Relaxed structures: InSbS3

In InSbS3, a fraction x of the Sb atoms was replaced by Bi. Every composition used one cell of 20 atoms with 4 of these sites, and the atoms and the lattice relaxed.

InSbS3 (Pnma), relaxed in r2SCAN (our DFT code):
{"group": "Pnma", "cell": {"a": 9.415, "b": 3.839, "c": 13.581}, "sites": [["In", "4c", 0.1483, 0.25, 0.9555], ["S", "4c", 0.003, 0.25, 0.115], ["S", "4c", 0.1607, 0.25, 0.5149], ["S", "4c", 0.1905, 0.75, 0.2964], ["Sb", "4c", 0.0307, 0.25, 0.3545]]}

InSbS3 (Pnma), relaxed in PBEsol (our DFT code):
{"group": "Pnma", "cell": {"a": 9.278, "b": 3.833, "c": 13.035}, "sites": [["In", "4c", 0.1545, 0.25, 0.9561], ["S", "4c", 0.0011, 0.75, 0.8818], ["S", "4c", 0.1566, 0.25, 0.5205], ["S", "4c", 0.1871, 0.75, 0.292], ["Sb", "4c", 0.0207, 0.25, 0.3508]]}

InSbS3 (Pnma), relaxed in SOGGA (VASP):
{"group": "Pnma", "cell": {"a": 9.17, "b": 3.813, "c": 12.974}, "sites": [["In", "4c", 0.1553, 0.25, 0.9555], ["S", "4c", 0.0002, 0.25, 0.1188], ["S", "4c", 0.155, 0.25, 0.5202], ["S", "4c", 0.1867, 0.75, 0.2908], ["Sb", "4c", 0.0173, 0.25, 0.3496]]}

InSbS3 (Pnma), relaxed in r2SCAN+D3(BJ)-ATM (our DFT code):
{"group": "Pnma", "cell": {"a": 9.343, "b": 3.827, "c": 13.309}, "sites": [["In", "4c", 0.1518, 0.25, 0.9561], ["S", "4c", 0.0011, 0.25, 0.1165], ["S", "4c", 0.1592, 0.25, 0.516], ["S", "4c", 0.1903, 0.75, 0.2928], ["Sb", "4c", 0.0276, 0.25, 0.3505]]}

In4BiSb3S12 (Pm), relaxed in PBEsol (our DFT code):
{"group": "Pm", "cell": {"a": 9.289, "b": 3.853, "c": 13.019, "beta": 90.52}, "sites": [["Bi", "1a", 0.5212, 0, 0.1543], ["In", "1a", 0.1537, 0, 0.953], ["In", "1a", 0.6533, 0, 0.5434], ["In", "1b", 0.3401, 0.5, 0.4582], ["In", "1b", 0.8467, 0.5, 0.0433], ["S", "1a", 0.0029, 0, 0.1157], ["S", "1a", 0.1527, 0, 0.5201], ["S", "1a", 0.3156, 0, 0.7932], ["S", "1a", 0.4923, 0, 0.3827], ["S", "1a", 0.6616, 0, 0.9764], ["S", "1a", 0.8133, 0, 0.7068], ["S", "1b", 0.0012, 0.5, 0.8798], ["S", "1b", 0.183, 0.5, 0.2927], ["S", "1b", 0.3436, 0.5, 0.0213], ["S", "1b", 0.5013, 0.5, 0.6178], ["S", "1b", 0.7006, 0.5, 0.2121], ["S", "1b", 0.8406, 0.5, 0.4779], ["Sb", "1a", 0.0161, 0, 0.349], ["Sb", "1b", 0.4821, 0.5, 0.8538], ["Sb", "1b", 0.9781, 0.5, 0.6485]]}

In4BiSb3S12 (Pm), relaxed in r2SCAN+D3(BJ)-ATM (our DFT code):
{"group": "Pm", "cell": {"a": 9.339, "b": 3.85, "c": 13.263, "beta": 90.36}, "sites": [["Bi", "1a", 0.5241, 0, 0.1551], ["In", "1a", 0.1506, 0, 0.9532], ["In", "1a", 0.6515, 0, 0.5428], ["In", "1b", 0.3439, 0.5, 0.4575], ["In", "1b", 0.8474, 0.5, 0.0432], ["S", "1a", 0.0035, 0, 0.1141], ["S", "1a", 0.1566, 0, 0.5157], ["S", "1a", 0.3138, 0, 0.795], ["S", "1a", 0.4956, 0, 0.3831], ["S", "1a", 0.6621, 0, 0.9805], ["S", "1a", 0.8103, 0, 0.706], ["S", "1b", 0.1872, 0.5, 0.2927], ["S", "1b", 0.3412, 0.5, 0.0184], ["S", "1b", 0.4997, 0.5, 0.6154], ["S", "1b", 0.7008, 0.5, 0.2107], ["S", "1b", 0.8395, 0.5, 0.4821], ["S", "1b", 0.9989, 0.5, 0.8816], ["Sb", "1a", 0.024, 0, 0.3488], ["Sb", "1b", 0.477, 0.5, 0.8551], ["Sb", "1b", 0.9723, 0.5, 0.6492]]}

In2BiSbS6 (Pmn21), relaxed in SOGGA (VASP):
{"group": "Pmn2_1", "cell": {"a": 3.849, "b": 9.185, "c": 12.994}, "sites": [["Bi", "2a", 0, 0.7687, 0.346], ["In", "2a", 0, 0.4087, 0.5455], ["In", "2a", 0, 0.9029, 0.956], ["S", "2a", 0, 0.051, 0.7883], ["S", "2a", 0, 0.2539, 0.3839], ["S", "2a", 0, 0.4023, 0.9803], ["S", "2a", 0, 0.5693, 0.7073], ["S", "2a", 0, 0.7449, 0.119], ["S", "2a", 0, 0.9121, 0.5246], ["Sb", "2a", 0, 0.2607, 0.1491]]}

In2BiSbS6 (Pmn21), relaxed in r2SCAN+D3(BJ)-ATM (our DFT code):
{"group": "Pmn2_1", "cell": {"a": 3.874, "b": 9.319, "c": 13.265}, "sites": [["Bi", "2a", 0, 0.7742, 0.3455], ["In", "2a", 0, 0.4048, 0.5462], ["In", "2a", 0, 0.9013, 0.9575], ["S", "2a", 0, 0.0495, 0.7911], ["S", "2a", 0, 0.2541, 0.3875], ["S", "2a", 0, 0.4058, 0.9821], ["S", "2a", 0, 0.5679, 0.7046], ["S", "2a", 0, 0.746, 0.119], ["S", "2a", 0, 0.9138, 0.521], ["Sb", "2a", 0, 0.2682, 0.1455]]}

In4Bi3SbS12 (Pm), relaxed in PBEsol (our DFT code) (doubtful: two programs disagree under PBEsol):
{"group": "Pm", "cell": {"a": 9.31, "b": 3.886, "c": 12.99, "beta": 90.67}, "sites": [["Bi", "1a", 0.9804, 0, 0.3488], ["Bi", "1b", 0.0149, 0.5, 0.6543], ["Bi", "1b", 0.5158, 0.5, 0.8442], ["In", "1a", 0.3423, 0, 0.5436], ["In", "1a", 0.8413, 0, 0.9595], ["In", "1b", 0.158, 0.5, 0.044], ["In", "1b", 0.6523, 0.5, 0.4544], ["S", "1a", 0.008, 0, 0.1185], ["S", "1a", 0.1955, 0, 0.711], ["S", "1a", 0.3441, 0, 0.9778], ["S", "1a", 0.4983, 0, 0.3826], ["S", "1a", 0.6943, 0, 0.79], ["S", "1a", 0.8368, 0, 0.5257], ["S", "1b", 0.1581, 0.5, 0.4767], ["S", "1b", 0.3202, 0.5, 0.2053], ["S", "1b", 0.4967, 0.5, 0.6162], ["S", "1b", 0.6597, 0.5, 0.0246], ["S", "1b", 0.8025, 0.5, 0.2897], ["S", "1b", 0.9952, 0.5, 0.8854], ["Sb", "1a", 0.4854, 0, 0.1478]]}

In4Bi3SbS12 (Pm), relaxed in r2SCAN+D3(BJ)-ATM (our DFT code):
{"group": "Pm", "cell": {"a": 9.347, "b": 3.891, "c": 13.168, "beta": 90.49}, "sites": [["Bi", "1a", 0.9789, 0, 0.3486], ["Bi", "1b", 0.0181, 0.5, 0.6543], ["Bi", "1b", 0.5197, 0.5, 0.8426], ["In", "1a", 0.3443, 0, 0.5439], ["In", "1a", 0.8422, 0, 0.9597], ["In", "1b", 0.1549, 0.5, 0.0439], ["In", "1b", 0.6518, 0.5, 0.4551], ["S", "1a", 0.0056, 0, 0.1176], ["S", "1a", 0.1963, 0, 0.71], ["S", "1a", 0.3419, 0, 0.9801], ["S", "1a", 0.498, 0, 0.3848], ["S", "1a", 0.6963, 0, 0.7906], ["S", "1a", 0.8371, 0, 0.5232], ["S", "1b", 0.16, 0.5, 0.4795], ["S", "1b", 0.3171, 0.5, 0.2042], ["S", "1b", 0.4982, 0.5, 0.616], ["S", "1b", 0.6605, 0.5, 0.0211], ["S", "1b", 0.803, 0.5, 0.2916], ["S", "1b", 0.9963, 0.5, 0.8864], ["Sb", "1a", 0.4798, 0, 0.1468]]}

InBiS3 (Pnma), relaxed in SOGGA (VASP):
{"group": "Pnma", "cell": {"a": 9.212, "b": 3.879, "c": 12.962}, "sites": [["Bi", "4c", 0.0119, 0.25, 0.3454], ["In", "4c", 0.1579, 0.25, 0.9559], ["S", "4c", 0.0028, 0.75, 0.8836], ["S", "4c", 0.159, 0.25, 0.5238], ["S", "4c", 0.1933, 0.75, 0.289]]}

InBiS3 (Pnma), relaxed in r2SCAN+D3(BJ)-ATM (our DFT code):
{"group": "Pnma", "cell": {"a": 9.358, "b": 3.907, "c": 13.123}, "sites": [["Bi", "4c", 0.0177, 0.25, 0.3458], ["In", "4c", 0.1565, 0.25, 0.9573], ["S", "4c", 0.0037, 0.75, 0.8848], ["S", "4c", 0.1609, 0.25, 0.5225], ["S", "4c", 0.1945, 0.75, 0.2913]]}
